Relaxed structures: Cu3AsS4

In Cu3AsS4, one As atom in 4 was replaced by Na, Sc or Ta. All runs used one cell of 32 atoms, in which the atoms and the lattice relaxed.

Na substituting for As in Cu3AsS4 (P-43m), 1 in 4, relaxed in r2SCAN (VASP):
{"group": "I-43m", "cell": {"a": 10.579}, "sites": [["As", "6b", 0, 0, 0.5], ["Cu", "24g", 0.0015, 0.2506, 0.7494], ["Na", "2a", 0, 0, 0], ["S", "8c", 0.1436, 0.1436, 0.8564], ["S", "24g", 0.1249, 0.3747, 0.6253]]}

Na substituting for As in Cu3AsS4 (P-43m), 1 in 4, relaxed in PBEsol (GPAW):
{"group": "I-43m", "cell": {"a": 10.539}, "sites": [["As", "6b", 0, 0, 0.5], ["Cu", "24g", 0.0002, 0.2504, 0.2504], ["Na", "2a", 0, 0, 0], ["S", "8c", 0.1445, 0.1445, 0.8555], ["S", "24g", 0.1262, 0.3727, 0.6273]]}

Sc substituting for As in Cu3AsS4 (P-43m), 1 in 4, relaxed in r2SCAN (VASP):
{"group": "I-43m", "cell": {"a": 10.548}, "sites": [["As", "6b", 0, 0, 0.5], ["Cu", "24g", 0.0024, 0.2497, 0.2497], ["S", "8c", 0.1346, 0.1346, 0.8654], ["S", "24g", 0.1233, 0.3743, 0.6257], ["Sc", "2a", 0, 0, 0]]}

Sc substituting for As in Cu3AsS4 (P-43m), 1 in 4, relaxed in PBEsol (GPAW):
{"group": "I-43m", "cell": {"a": 10.507}, "sites": [["As", "6b", 0, 0, 0.5], ["Cu", "24g", 0.0027, 0.2495, 0.2495], ["S", "8c", 0.1345, 0.1345, 0.8655], ["S", "24g", 0.1247, 0.3725, 0.6275], ["Sc", "2a", 0, 0, 0]]}

Ta substituting for As in Cu3AsS4 (P-43m), 1 in 4, relaxed in r2SCAN (VASP):
{"group": "I-43m", "cell": {"a": 10.534}, "sites": [["As", "6b", 0, 0, 0.5], ["Cu", "24g", 0.0004, 0.2528, 0.2528], ["S", "8c", 0.1264, 0.1264, 0.8736], ["S", "24g", 0.1242, 0.1242, 0.3736], ["Ta", "2a", 0, 0, 0]]}

Ta substituting for As in Cu3AsS4 (P-43m), 1 in 4, relaxed in PBEsol (GPAW):
{"group": "I-43m", "cell": {"a": 10.498}, "sites": [["As", "6b", 0, 0, 0.5], ["Cu", "24g", 0.0001, 0.2528, 0.2528], ["S", "8c", 0.1267, 0.1267, 0.8733], ["S", "24g", 0.1261, 0.1261, 0.3712], ["Ta", "2a", 0, 0, 0]]}
